Relaxed structures: BeCdSe2

One point defect at a time was put into BeCdSe2: Be vacancy; Cd vacancy; Be interstitial. The perfect cell has 32 atoms. Its lattice was held, and the atoms relaxed.

A neutral Be vacancy in BeCdSe2 (P-4m2), 32-atom cell, relaxed in r2SCAN:
{"group": "I-42m", "cell": {"a": 11.066, "c": 11.746}, "sites": [["Be", "2b", 0, 0, 0.5], ["Be", "4c", 0, 0.5, 0], ["Be", "8i", 0.2465, 0.2465, 0.4944], ["Cd", "16j", 0.0051, 0.2486, 0.7545], ["Se", "8i", 0.1217, 0.1217, 0.3946], ["Se", "8i", 0.1311, 0.1311, 0.9028], ["Se", "16j", 0.1241, 0.3743, 0.6006]]}

A neutral Be vacancy in BeCdSe2 (P-4m2), 32-atom cell, relaxed in PBEsol:
{"group": "I-42m", "cell": {"a": 10.99, "c": 11.632}, "sites": [["Be", "2b", 0, 0, 0.5], ["Be", "4c", 0, 0.5, 0], ["Be", "8i", 0.247, 0.247, 0.4947], ["Cd", "16j", 0.0064, 0.2477, 0.755], ["Se", "8i", 0.1221, 0.1221, 0.3943], ["Se", "8i", 0.1281, 0.1281, 0.9062], ["Se", "16j", 0.1245, 0.3743, 0.6007]]}

A neutral Cd vacancy in BeCdSe2 (P-4m2), 32-atom cell, spin-polarized, relaxed in r2SCAN:
{"group": "I-42m", "cell": {"a": 11.066, "c": 11.746}, "sites": [["Be", "16j", 0.0028, 0.247, 0.2555], ["Cd", "2b", 0, 0, 0.5], ["Cd", "4c", 0, 0.5, 0], ["Cd", "8i", 0.2301, 0.2301, 0.9989], ["Se", "8i", 0.1065, 0.1065, 0.8446], ["Se", "8i", 0.1335, 0.1335, 0.3621], ["Se", "16j", 0.1243, 0.3723, 0.1493]]}

A neutral Cd vacancy in BeCdSe2 (P-4m2), 32-atom cell, spin-polarized, relaxed in PBEsol:
{"group": "I-42m", "cell": {"a": 10.99, "c": 11.632}, "sites": [["Be", "16j", 0.0013, 0.2465, 0.2545], ["Cd", "2b", 0, 0, 0.5], ["Cd", "4c", 0, 0.5, 0], ["Cd", "8i", 0.2309, 0.2309, 0.9977], ["Se", "8i", 0.1062, 0.1062, 0.8463], ["Se", "8i", 0.1327, 0.1327, 0.3609], ["Se", "16j", 0.1243, 0.3719, 0.1494]]}

A neutral Be interstitial in BeCdSe2 (P-4m2), 32-atom cell, relaxed in r2SCAN:
33
Lattice="7.8248 0 5.8731 0 7.8248 5.8731 -7.8248 0 5.8731" pbc="T T T"
Se -0.022 1.752 1.48
Se 2.059 0.02 4.121
Se -1.977 0.065 4.089
Cd 0.038 0.043 5.831
Cd -3.963 0.066 5.84
Cd -0.075 3.85 5.768
Cd 3.996 0.056 5.885
Cd -3.791 4.044 5.948
Se -1.376 6.176 6.613
Cd 0.962 6.005 7.497
Se -3.869 2.019 7.59
Se 0.047 2.042 7.607
Se 3.86 1.988 7.625
Se -4.291 5.982 7.73
Be -5.829 1.923 8.722
Be 5.86 1.95 8.681
Be -2.293 6.034 8.69
Be -1.923 2.114 8.762
Be 1.951 1.992 8.891
Be 2.604 5.833 8.968
Se 5.871 3.872 9.855
Se -1.926 4.094 9.897
Se -1.848 0.261 9.971
Se -5.885 3.861 9.999
Se 2.084 3.928 10.077
Se 1.659 0.023 10.268
Be -0.274 0.193 11.53
Cd -3.866 3.946 11.722
Cd 0.013 3.919 11.705
Se -3.519 5.938 13.456
Se 0.052 5.895 13.454
Be -1.746 5.941 14.677
Be 1.768 5.897 14.835

A neutral Be interstitial in BeCdSe2 (P-4m2), 32-atom cell, relaxed in PBEsol:
33
Lattice="7.771 0 5.8158 0 7.771 5.8158 -7.771 0 5.8158" pbc="T T T"
Se -0.024 1.742 1.479
Se 2.032 0.013 4.072
Se -1.965 0.058 4.058
Cd -3.929 0.049 5.801
Cd 0.033 0.032 5.78
Cd 3.957 0.026 5.833
Cd -0.082 3.837 5.756
Se -1.372 6.118 6.562
Cd 1.099 6.128 7.187
Se -3.861 2.013 7.511
Se 0.038 2.01 7.542
Se 3.832 1.958 7.557
Se -4.243 5.922 7.673
Be -5.81 1.911 8.634
Be 5.821 1.931 8.605
Be -2.243 5.97 8.629
Be -1.925 2.091 8.672
Be 1.932 1.979 8.798
Be -6.008 5.849 8.899
Be 2.568 5.827 8.854
Se 5.826 3.842 9.778
Se -1.925 4.041 9.816
Se -1.843 0.24 9.878
Se -5.856 3.83 9.919
Se 2.024 3.935 9.924
Se 1.646 0.027 10.17
Be -0.28 0.189 11.435
Cd -3.849 3.912 11.625
Cd 0.007 3.892 11.594
Cd 3.958 4.021 11.676
Se 0.067 5.845 13.333
Se -3.459 5.885 13.341
Be -1.708 5.9 14.584
